BaLiAu2Ag (I-4m2)

This crystal was modelled from BaMgAu2Ag (I-4m2) by replacing Mg by Li.

Our DFT code relaxed the cell in r2SCAN, with our DFT code's soft PAW datasets, plane waves to 500 eV, Gaussian smearing of 0.1 eV. A copy was also relaxed with the hybrid HSE06 (our DFT code), PBEsol (our DFT code) and the machine-learned potential PET-OMAD-S.

Computing times, on virtual CPUs of a shared AMD EPYC server
Method | k-points | One run
r2SCAN (our DFT code) | 8×8×8 | 60 s on 1 CPU
r2SCAN (VASP) | 8×8×8 | not given
PBEsol (our DFT code) | 8×8×8 | 33 s on 1 CPU
r2SCAN+SOC (our DFT code) | 8×8×8 | 2 min on 1 CPU
HSE06 (our DFT code) | 7×7×7 | 62 s on 4 CPUs
PET-OMAD-S | n/a | under 1 s on 1 CPU
One run is the wall time to compute the 5-atom cell from scratch, at fixed geometry with those k-points, plus any analysis of its bands, orbitals and charges, which differs between methods.

HSE06 tends to make a metal's bands too wide and its moments too large, so a GGA is often nearer to measurement. The density of states is a broadened average over interpolated bands, and can be 20% or more from the value at the Fermi level itself.

data_BaLiAu2Ag
_symmetry_space_group_name_H-M 'I-4m2'
_symmetry_Int_Tables_number 119
_cell_length_a 4.4
_cell_length_b 4.4
_cell_length_c 12.376
_cell_angle_alpha 90
_cell_angle_beta 90
_cell_angle_gamma 90
loop_
_atom_site_label
_atom_site_fract_x
_atom_site_fract_y
_atom_site_fract_z
Li1 0 0.5 0.25
Ag1 0.5 0 0.25
Ba1 0 0 0
Au1 0 0 0.3869

Formation energy (eV/atom): r2SCAN gives −0.540, HSE06 gives −0.484, PBEsol gives −0.463, PET-OMAD-S gives −0.430
Volume per atom (Å³): r2SCAN gives 23.95, HSE06 gives 24.46, PBEsol gives 23.03, PET-OMAD-S gives 23.08
Bulk modulus (GPa): HSE06 gives 44, PBEsol gives 54, PET-OMAD-S gives 52
Density of states at E_F (states/eV per atom): r2SCAN gives 0.42, HSE06 gives 0.39, PBEsol gives 0.43
Highest phonon at Γ (cm⁻¹): r2SCAN gives 296, HSE06 gives 285, PBEsol gives 305, PET-OMAD-S gives 296

It has no band gap in r2SCAN. It has none in HSE06 either. OFR2 in the program VASP has no result, as it failed a test of convergence.

At 0 K, r2SCAN finds no imaginary vibration at the zone centre.